Relaxed structures: YSc2GaN4

One point defect at a time was put into YSc2GaN4: N vacancy (next to 1 Ga, 1 Sc and 2 Y); Y-on-Ga antisite. The perfect cell has 32 atoms. Its lattice was held, and the atoms relaxed.

YSc2GaN4 (Pm), relaxed in PBEsol:
{"group": "Pm", "cell": {"a": 4.782, "b": 3.573, "c": 6.407, "beta": 90.11}, "sites": [["Ga", "1a", 0.52, 0, 0.3285], ["N", "1a", 0.1045, 0, 0.3347], ["N", "1a", 0.5839, 0, 0.0284], ["N", "1b", 0.0576, 0.5, 0.8317], ["N", "1b", 0.5865, 0.5, 0.4742], ["Sc", "1a", 0.0366, 0, 0.0164], ["Sc", "1b", 0.0378, 0.5, 0.4904], ["Y", "1b", 0.5458, 0.5, 0.8291]]}

A neutral N vacancy (next to 1 Ga, 1 Sc and 2 Y) in YSc2GaN4 (Pm), 32-atom cell, spin-polarized, relaxed in HSE06:
31
Lattice="-4.8229 0 -6.3989 4.8334 0 -6.4096 4.8281 -7.1711 -0.0054" pbc="T T T"
Sc 0.033 0 -12.688
Ga 2.503 -3.578 -10.707
N 0.503 0 -10.698
N 2.85 -5.345 -9.754
N 2.826 -1.807 -9.783
Sc 5.036 -5.389 -9.675
Sc 0.208 -1.783 -9.67
N 0.298 -5.414 -7.459
Y 2.663 -5.44 -7.507
N 5.131 -5.376 -7.461
Y 7.464 -5.332 -7.525
N 0.303 -1.795 -7.456
Y 2.636 -1.839 -7.52
N 5.126 -1.757 -7.464
Y -2.165 -1.731 -7.501
Sc 0.181 -3.593 -6.291
Sc 5.009 -3.578 -6.296
Sc 0.358 0 -6.3
N 2.841 -3.622 -6.232
N -1.988 -3.549 -6.226
N 2.711 0 -6.221
Ga -2.304 0 -4.483
N 0.515 -3.584 -4.255
Ga 2.498 -3.593 -4.302
N 5.343 -3.587 -4.261
N 0.528 0 -4.235
Ga 2.502 0 -4.23
N 2.821 -5.364 -3.379
N 2.844 -1.826 -3.35
Sc 4.988 -5.38 -3.268
Sc 0.16 -1.791 -3.263

A neutral N vacancy (next to 1 Ga, 1 Sc and 2 Y) in YSc2GaN4 (Pm), 32-atom cell, spin-polarized, relaxed in PBEsol:
31
Lattice="-4.7765 0 -6.4018 4.7868 0 -6.4125 4.7817 -7.1454 -0.0053" pbc="T T T"
Sc 0.038 0 -12.692
Ga 2.492 -3.561 -10.711
N 0.478 0 -10.702
N 2.791 -1.787 -9.804
Sc 4.989 -5.367 -9.675
N 2.794 -5.33 -9.733
Sc 0.208 -1.779 -9.67
Y 7.405 -5.314 -7.55
N 0.288 -5.391 -7.462
Y 2.642 -5.422 -7.482
N 5.065 -5.374 -7.47
N 0.284 -1.772 -7.465
Y 2.623 -1.832 -7.545
N 5.069 -1.754 -7.468
Y -2.139 -1.723 -7.477
Sc 0.199 -3.578 -6.303
Sc 4.98 -3.567 -6.308
Sc 0.408 0 -6.289
N 2.789 -3.607 -6.242
N -1.993 -3.539 -6.237
N 2.672 0 -6.229
Ga -2.266 0 -4.495
N 0.49 -3.574 -4.263
Ga 2.487 -3.585 -4.304
N 5.272 -3.571 -4.269
N 0.505 0 -4.235
Ga 2.496 0 -4.233
N 2.786 -5.359 -3.397
Sc 4.97 -5.358 -3.261
Sc 0.188 -1.788 -3.256
N 2.789 -1.816 -3.326

A neutral N vacancy (next to 1 Ga, 1 Sc and 2 Y) in YSc2GaN4 (Pm), 32-atom cell, spin-polarized, relaxed in r2SCAN:
31
Lattice="-4.8549 0 -6.4006 4.8673 0 -6.4127 4.8611 -7.1669 -0.0061" pbc="T T T"
Sc 0.023 0 -12.688
Ga 2.517 -3.578 -10.71
N 0.525 0 -10.7
N 2.879 -5.346 -9.759
N 2.858 -1.808 -9.796
Sc 5.063 -5.385 -9.678
Sc 0.202 -1.782 -9.672
N 0.302 -5.413 -7.461
Y 2.678 -5.442 -7.501
N 5.166 -5.373 -7.467
Y 7.508 -5.328 -7.534
N 0.305 -1.794 -7.461
Y 2.647 -1.839 -7.528
N 5.163 -1.753 -7.467
Y -2.183 -1.724 -7.495
Sc 0.176 -3.593 -6.294
Sc 5.037 -3.574 -6.3
Sc 0.359 0 -6.301
N 2.869 -3.62 -6.23
N -1.992 -3.546 -6.224
N 2.727 0 -6.22
Ga -2.324 0 -4.502
N 0.533 -3.582 -4.257
Ga 2.51 -3.589 -4.304
N 5.394 -3.585 -4.263
N 0.542 0 -4.231
Ga 2.51 0 -4.234
N 2.851 -5.359 -3.389
N 2.873 -1.821 -3.352
Sc 5.015 -5.376 -3.267
Sc 0.154 -1.79 -3.261

A neutral Y-on-Ga antisite in YSc2GaN4 (Pm), 32-atom cell, relaxed in HSE06:
32
Lattice="-4.8229 0 -6.3989 4.8334 0 -6.4096 4.8281 -7.1711 -0.0054" pbc="T T T"
Ga 2.504 -3.624 -10.686
N 0.49 0 -10.674
N 2.767 -5.429 -9.805
Sc 4.944 -5.388 -9.691
N 2.946 -2.02 -9.672
Sc 0.116 -1.783 -9.686
Y 2.64 -5.356 -7.521
N 5.125 -5.341 -7.531
Y 7.462 -5.321 -7.482
Y -2.188 -1.815 -7.516
N 0.296 -1.83 -7.525
Y 2.634 -1.85 -7.477
N 0.297 -5.382 -7.443
N 5.126 -1.789 -7.449
N -1.901 0 -6.422
Sc 0.237 0 -6.415
Sc 0.172 -3.591 -6.285
Sc 5.001 -3.58 -6.29
Sc -4.72 0 -6.299
N -1.979 -3.571 -6.18
N 2.85 -3.6 -6.186
N 2.742 0 -6.24
N 0.526 -3.626 -4.262
Ga 2.499 -3.547 -4.282
N 5.355 -3.545 -4.268
Y -2.097 0 -4.267
N 0.345 0 -4.278
Ga 2.399 0 -4.32
N 2.761 -1.742 -3.401
N 2.941 -5.151 -3.268
Sc 5.062 -5.298 -3.227
Sc 0.234 -1.873 -3.222

A neutral Y-on-Ga antisite in YSc2GaN4 (Pm), 32-atom cell, relaxed in PBEsol:
32
Lattice="-4.7765 0 -6.4018 4.7868 0 -6.4125 4.7817 -7.1454 -0.0053" pbc="T T T"
Ga 2.497 -3.618 -10.691
N 0.473 0 -10.68
N 2.74 -5.411 -9.803
Sc 4.91 -5.367 -9.69
N 2.905 -2.008 -9.676
Sc 0.128 -1.779 -9.685
N 0.289 -5.36 -7.452
Y 2.615 -5.333 -7.53
N 5.068 -5.323 -7.531
Y 7.391 -5.307 -7.49
Y -2.166 -1.813 -7.524
N 0.286 -1.822 -7.526
Y 2.61 -1.838 -7.485
N 5.07 -1.785 -7.457
N -1.902 0 -6.423
Sc 0.238 0 -6.412
Sc 0.179 -3.579 -6.286
Sc 4.961 -3.566 -6.291
Sc -4.661 0 -6.305
N -1.97 -3.562 -6.186
N 2.812 -3.583 -6.192
N 2.717 0 -6.244
N 0.51 -3.61 -4.265
Ga 2.492 -3.527 -4.284
N 5.292 -3.536 -4.27
Y -2.078 0 -4.269
N 0.332 0 -4.282
Ga 2.397 0 -4.323
N 2.735 -1.735 -3.395
N 2.9 -5.137 -3.269
Sc 5.02 -5.283 -3.228
Sc 0.238 -1.862 -3.222

A neutral Y-on-Ga antisite in YSc2GaN4 (Pm), 32-atom cell, relaxed in r2SCAN:
32
Lattice="-4.8549 0 -6.4006 4.8673 0 -6.4127 4.8611 -7.1669 -0.0061" pbc="T T T"
Ga 2.517 -3.627 -10.69
N 0.506 0 -10.676
N 2.792 -5.43 -9.815
Sc 4.968 -5.386 -9.696
N 2.983 -2.029 -9.679
Sc 0.107 -1.781 -9.69
Y 2.651 -5.351 -7.527
N 5.16 -5.336 -7.537
Y 7.506 -5.317 -7.487
Y -2.21 -1.816 -7.521
N 0.299 -1.831 -7.531
Y 2.645 -1.849 -7.481
N 5.162 -1.787 -7.451
N 0.301 -5.38 -7.445
N -1.902 0 -6.424
Sc 0.234 0 -6.42
Sc 0.166 -3.59 -6.287
Sc 5.027 -3.577 -6.293
Sc -4.763 0 -6.298
N -1.981 -3.57 -6.176
N 2.88 -3.597 -6.182
N 2.765 0 -6.238
N 0.545 -3.625 -4.264
Ga 2.511 -3.54 -4.284
N 5.406 -3.541 -4.27
Y -2.111 0 -4.266
N 0.35 0 -4.279
Ga 2.403 0 -4.323
N 2.786 -1.737 -3.408
N 2.977 -5.137 -3.272
Sc 5.094 -5.293 -3.226
Sc 0.233 -1.874 -3.22
